Relaxed structures: NbCo5

In NbCo5, the spins of the Co atoms were started parallel, alternating in sign from one plane of Co to the next, or absent. The atoms, the lattice and the sizes of the moments relaxed in each state.

NbCo5 (Cmmm), spins ferromagnetic, relaxed in PBEsol (VASP):
{"group": "Cmmm", "cell": {"a": 3.548, "b": 10.702, "c": 3.545}, "sites": [["Co", "2c", 0, 0.5, 0.5], ["Co", "4i", 0, 0.3258, 0], ["Co", "4j", 0, 0.175, 0.5], ["Nb", "2a", 0, 0, 0]]}

NbCo5 (Cmmm), spins alternating (100) planes, relaxed in PBEsol (VASP):
{"group": "Cmmm", "cell": {"a": 3.535, "b": 10.578, "c": 3.531}, "sites": [["Co", "2c", 0, 0.5, 0.5], ["Co", "4i", 0, 0.33, 0], ["Co", "4j", 0, 0.175, 0.5], ["Nb", "2a", 0, 0, 0]]}

NbCo5 (Cmmm), no spin, relaxed in PBEsol (VASP):
{"group": "Cmmm", "cell": {"a": 3.535, "b": 10.579, "c": 3.531}, "sites": [["Co", "2c", 0, 0.5, 0.5], ["Co", "4i", 0, 0.33, 0], ["Co", "4j", 0, 0.175, 0.5], ["Nb", "2a", 0, 0, 0]]}
